Computed properties of K3Ca2Cl7 (I4/mmm)

K3Ca2Cl7 was modelled from Rb3Ca2Cl7 (I4/mmm) by replacing Rb by K.

How was it computed?
Structure relaxed by PBEsol in the program VASP. Also run on that structure: mBJ (VASP). Relaxed separately: the machine-learned potential MACE-MPA-0 and revPBE+D3(BJ) (Quantum ESPRESSO).

Computing times, on virtual CPUs of a shared server
Method | k-points | One run
PBEsol (VASP) | 5×5×5 | not given
revPBE+D3(BJ) (Quantum ESPRESSO) | 5×5×5 | 3 min on 6 CPUs
mBJ (VASP) | 5×5×5 | not given
MACE-MPA-0 | n/a | under 1 s on 1 CPU
One run is the wall time to compute the 12-atom cell from scratch, at fixed geometry with those k-points, plus any analysis of its bands, orbitals and charges, which differs between methods.

A machine-learned potential finds that this structure, once disturbed, distorts and gains at least 30 meV per atom.

Where are the atoms?
The crystal is tetragonal, I4/mmm (No. 139), with a = 5.296 Å, c = 26.128 Å. Its sites are Cl 8g (0, 1/2, 0.0987), 4e (0, 0, 0.2034), 2a (0, 0, 0); Ca 4e (0, 0, 0.1028); K 4e (0, 0, 0.3184), 2b (0, 0, 1/2). Ca has 6 Cl at 2.63 to 2.69 Å.

What does the calculation predict?
Band gap (eV): PBEsol gives 4.74, mBJ gives 6.71, revPBE+D3(BJ) gives 5.13
Formation energy (eV/atom): PBEsol gives −2.195, MACE-MPA-0 gives −2.279, revPBE+D3(BJ) gives −2.370
Volume per atom (Å³): PBEsol gives 30.53, MACE-MPA-0 gives 32.41, revPBE+D3(BJ) gives 31.20
Harmonic-mean electron mass (m_e): PBEsol gives 0.458, mBJ gives 1.021, revPBE+D3(BJ) gives 0.479
Harmonic-mean hole mass (m_e): PBEsol gives 2.10, mBJ gives 3.71, revPBE+D3(BJ) gives 2.27

In PBEsol the gap is indirect; the valence edge is mainly Cl p.

What is known of its stability?
At 0 K, MACE-MPA-0 finds it unstable, with imaginary vibration at the zone centre (down to 30i cm⁻¹).